Relaxed structures: GaAlAsSb

Biaxial strain was applied to GaAlAsSb in the (001) plane. Positive strain is tensile. Indices refer to the conventional cell of the ordered crystal (Pmm2). On the tetragonal axes of the simpler crystal in which Al and Ga aren't told apart, (001) is of the type {001}. The atoms and the rest of the lattice relaxed, so that the only stress is the imposed one.

GaAlAsSb (Pmm2), relaxed in SG4 (VASP):
{"group": "Pmm2", "cell": {"a": 4.17, "b": 4.171, "c": 5.89}, "sites": [["Al", "1d", 0.5, 0.5, 0.4803], ["As", "1c", 0.5, 0, 0.2505], ["Ga", "1a", 0, 0, 0.0178], ["Sb", "1b", 0, 0.5, 0.7514]]}

GaAlAsSb (Pmm2), -0.8% biaxial strain in the (001) plane, relaxed in r2SCAN (VASP):
{"group": "Pmm2", "cell": {"a": 4.151, "b": 4.156, "c": 5.958}, "sites": [["Al", "1d", 0.5, 0.5, 0.5194], ["As", "1b", 0, 0.5, 0.7492], ["Ga", "1a", 0, 0, 0.9825], ["Sb", "1c", 0.5, 0, 0.2489]]}

GaAlAsSb (Pmm2), -0.8% biaxial strain in the (001) plane, relaxed in PBEsol (Quantum ESPRESSO):
{"group": "Pmm2", "cell": {"a": 4.143, "b": 4.143, "c": 5.944}, "sites": [["Al", "1d", 0.5, 0.5, 0.519], ["As", "1b", 0, 0.5, 0.7496], ["Ga", "1a", 0, 0, 0.9826], ["Sb", "1c", 0.5, 0, 0.2487]]}

GaAlAsSb (Pmm2), -0.8% biaxial strain in the (001) plane, relaxed in SG4 (VASP):
{"group": "Pmm2", "cell": {"a": 4.136, "b": 4.138, "c": 5.937}, "sites": [["Al", "1d", 0.5, 0.5, 0.4804], ["As", "1c", 0.5, 0, 0.2503], ["Ga", "1a", 0, 0, 0.0178], ["Sb", "1b", 0, 0.5, 0.7516]]}

GaAlAsSb (Pmm2), -0.8% biaxial strain in the (001) plane, relaxed in LDA (GPAW):
{"group": "Pmm2", "cell": {"a": 4.108, "b": 4.11, "c": 5.894}, "sites": [["Al", "1d", 0.5, 0.5, 0.5185], ["As", "1b", 0, 0.5, 0.7493], ["Ga", "1a", 0, 0, 0.9836], ["Sb", "1c", 0.5, 0, 0.2486]]}

GaAlAsSb (Pmm2), -0.8% biaxial strain in the (001) plane, relaxed in rSCAN (VASP):
{"group": "Pmm2", "cell": {"a": 4.151, "b": 4.154, "c": 5.963}, "sites": [["Al", "1d", 0.5, 0.5, 0.519], ["As", "1b", 0, 0.5, 0.7488], ["Ga", "1a", 0, 0, 0.9834], ["Sb", "1c", 0.5, 0, 0.2489]]}

GaAlAsSb (Pmm2), -1.6% biaxial strain in the (001) plane, relaxed in r2SCAN (VASP):
{"group": "Pmm2", "cell": {"a": 4.118, "b": 4.123, "c": 6.0}, "sites": [["Al", "1d", 0.5, 0.5, 0.5193], ["As", "1b", 0, 0.5, 0.7494], ["Ga", "1a", 0, 0, 0.9825], ["Sb", "1c", 0.5, 0, 0.2488]]}

GaAlAsSb (Pmm2), -1.6% biaxial strain in the (001) plane, relaxed in PBEsol (Quantum ESPRESSO):
{"group": "Pmm2", "cell": {"a": 4.11, "b": 4.11, "c": 5.988}, "sites": [["Al", "1d", 0.5, 0.5, 0.519], ["As", "1b", 0, 0.5, 0.7498], ["Ga", "1a", 0, 0, 0.9826], ["Sb", "1c", 0.5, 0, 0.2486]]}

GaAlAsSb (Pmm2), -1.6% biaxial strain in the (001) plane, relaxed in SG4 (VASP):
{"group": "Pmm2", "cell": {"a": 4.103, "b": 4.104, "c": 5.983}, "sites": [["Al", "1d", 0.5, 0.5, 0.4804], ["As", "1c", 0.5, 0, 0.25], ["Ga", "1a", 0, 0, 0.0178], ["Sb", "1b", 0, 0.5, 0.7517]]}

GaAlAsSb (Pmm2), -1.6% biaxial strain in the (001) plane, relaxed in LDA (GPAW):
{"group": "Pmm2", "cell": {"a": 4.075, "b": 4.077, "c": 5.939}, "sites": [["Al", "1d", 0.5, 0.5, 0.5184], ["As", "1b", 0, 0.5, 0.7495], ["Ga", "1a", 0, 0, 0.9836], ["Sb", "1c", 0.5, 0, 0.2485]]}

GaAlAsSb (Pmm2), -1.6% biaxial strain in the (001) plane, relaxed in rSCAN (VASP):
{"group": "Pmm2", "cell": {"a": 4.118, "b": 4.121, "c": 6.005}, "sites": [["Al", "1d", 0.5, 0.5, 0.519], ["As", "1b", 0, 0.5, 0.7491], ["Ga", "1a", 0, 0, 0.9832], ["Sb", "1c", 0.5, 0, 0.2488]]}

GaAlAsSb (Pmm2), -2.4% biaxial strain in the (001) plane, relaxed in r2SCAN (VASP):
{"group": "Pmm2", "cell": {"a": 4.084, "b": 4.089, "c": 6.041}, "sites": [["Al", "1d", 0.5, 0.5, 0.5193], ["As", "1b", 0, 0.5, 0.7496], ["Ga", "1a", 0, 0, 0.9825], ["Sb", "1c", 0.5, 0, 0.2486]]}

GaAlAsSb (Pmm2), -2.4% biaxial strain in the (001) plane, relaxed in PBEsol (Quantum ESPRESSO):
{"group": "Pmm2", "cell": {"a": 4.076, "b": 4.076, "c": 6.032}, "sites": [["Al", "1d", 0.5, 0.5, 0.5189], ["As", "1b", 0, 0.5, 0.75], ["Ga", "1a", 0, 0, 0.9826], ["Sb", "1c", 0.5, 0, 0.2485]]}

GaAlAsSb (Pmm2), -2.4% biaxial strain in the (001) plane, relaxed in SG4 (VASP):
{"group": "Pmm2", "cell": {"a": 4.07, "b": 4.071, "c": 6.028}, "sites": [["Al", "1d", 0.5, 0.5, 0.4805], ["As", "1c", 0.5, 0, 0.2498], ["Ga", "1a", 0, 0, 0.0178], ["Sb", "1b", 0, 0.5, 0.7518]]}

GaAlAsSb (Pmm2), -2.4% biaxial strain in the (001) plane, relaxed in LDA (GPAW):
{"group": "Pmm2", "cell": {"a": 4.042, "b": 4.044, "c": 5.984}, "sites": [["Al", "1d", 0.5, 0.5, 0.5183], ["As", "1b", 0, 0.5, 0.7496], ["Ga", "1a", 0, 0, 0.9836], ["Sb", "1c", 0.5, 0, 0.2484]]}

GaAlAsSb (Pmm2), -2.4% biaxial strain in the (001) plane, relaxed in rSCAN (VASP):
{"group": "Pmm2", "cell": {"a": 4.084, "b": 4.087, "c": 6.047}, "sites": [["Al", "1d", 0.5, 0.5, 0.519], ["As", "1b", 0, 0.5, 0.7492], ["Ga", "1a", 0, 0, 0.9832], ["Sb", "1c", 0.5, 0, 0.2486]]}

GaAlAsSb (Pmm2), -2.4% biaxial strain in the (001) plane, other dimensions held, relaxed in r2SCAN (VASP):
{"group": "Pmm2", "cell": {"a": 4.084, "b": 4.089, "c": 5.918}, "sites": [["Al", "1d", 0.5, 0.5, 0.5198], ["As", "1b", 0, 0.5, 0.7494], ["Ga", "1a", 0, 0, 0.982], ["Sb", "1c", 0.5, 0, 0.2487]]}

GaAlAsSb (Pmm2), -2.4% biaxial strain in the (001) plane, other dimensions held, relaxed in PBEsol (Quantum ESPRESSO):
{"group": "Pmm2", "cell": {"a": 4.076, "b": 4.076, "c": 5.899}, "sites": [["Al", "1d", 0.5, 0.5, 0.5195], ["As", "1b", 0, 0.5, 0.7498], ["Ga", "1a", 0, 0, 0.9821], ["Sb", "1c", 0.5, 0, 0.2486]]}

GaAlAsSb (Pmm2), -2.4% biaxial strain in the (001) plane, other dimensions held, relaxed in SG4 (VASP):
{"group": "Pmm2", "cell": {"a": 4.07, "b": 4.071, "c": 5.89}, "sites": [["Al", "1d", 0.5, 0.5, 0.4799], ["As", "1c", 0.5, 0, 0.25], ["Ga", "1a", 0, 0, 0.0183], ["Sb", "1b", 0, 0.5, 0.7517]]}

GaAlAsSb (Pmm2), -2.4% biaxial strain in the (001) plane, other dimensions held, relaxed in LDA (GPAW):
{"group": "Pmm2", "cell": {"a": 4.042, "b": 4.044, "c": 5.849}, "sites": [["Al", "1d", 0.5, 0.5, 0.5188], ["As", "1b", 0, 0.5, 0.7493], ["Ga", "1a", 0, 0, 0.9832], ["Sb", "1c", 0.5, 0, 0.2486]]}

GaAlAsSb (Pmm2), -2.4% biaxial strain in the (001) plane, other dimensions held, relaxed in rSCAN (VASP):
{"group": "Pmm2", "cell": {"a": 4.084, "b": 4.087, "c": 5.923}, "sites": [["Al", "1d", 0.5, 0.5, 0.5197], ["As", "1b", 0, 0.5, 0.7492], ["Ga", "1a", 0, 0, 0.9822], ["Sb", "1c", 0.5, 0, 0.2489]]}
